Tetragonal Cs4BaSrCd2As4 from first principles

Cs4BaSrCd2As4 was derived from Cs2SrCdAs2 (P-4m2) by replacing 50% of the Sr by Ba in an ordered pattern.

r2SCAN: meta-GGA DFT (VASP), gave the structure
G0W0@HSE06: many-body GW (VASP), at the r2SCAN geometry
PBEsol: plane-wave DFT (VASP), relaxed for itself

Computing times, on virtual CPUs of a shared Intel Xeon server
Method | k-points | One run
r2SCAN (VASP) | 4×4×4 | not given
PBEsol (VASP) | 4×4×4 | not given
MS2 (GPAW) | 4×4×4 | 4 min on 8 CPUs
rMS-RPBEl (VASP) | 4×4×4 | not given
HSE06 (VASP) | 2×2×2 | not given
B3LYP (VASP) | 2×2×2 | not given
G0W0@HSE06 (VASP) | 2×2×2 | not given
One run is the wall time to compute the 12-atom cell from scratch, at fixed geometry with those k-points, plus any analysis of its bands, orbitals and charges, which differs between methods. Semilocal runs correct the energies, forces and stresses of HSE06 (VASP) and B3LYP (VASP) for a coarse k-mesh, and a single run's time leaves them out.

The G0W0@HSE06 gap is rough, as its basis and k-mesh aren't fully converged.

Band gap (eV): r2SCAN gives 0.71, G0W0@HSE06 gives 1.30, PBEsol gives 0.38
Formation energy (eV/atom): r2SCAN gives −0.766, PBEsol gives −0.612
Volume per atom (Å³): r2SCAN gives 37.18, PBEsol gives 35.44
Bulk modulus (GPa): r2SCAN gives 22, PBEsol gives 22
Harmonic-mean electron mass (m_e): r2SCAN gives 0.164
Harmonic-mean hole mass (m_e): r2SCAN gives 2.39

In r2SCAN the gap is direct in this ordered cell; the valence edge is mainly As p; the conduction edge is mainly Cd s, As p and As s. rMS-RPBEl in the program VASP disagrees on the harmonic-mean hole mass, giving 3.72 m_e.

At 0 K, PBEsol finds no imaginary vibration at the zone centre.

data_Cs4BaSrCd2As4
_symmetry_space_group_name_H-M 'I-42m'
_symmetry_Int_Tables_number 121
_cell_length_a 7.224
_cell_length_b 7.224
_cell_length_c 17.098
_cell_angle_alpha 90
_cell_angle_beta 90
_cell_angle_gamma 90
loop_
_atom_site_label
_atom_site_fract_x
_atom_site_fract_y
_atom_site_fract_z
As1 0.2437 0.2437 0.4024
Ba1 0 0 0
Sr1 0 0 0.5
Cd1 0 0.5 0
Cs1 0.2497 0.2497 0.1803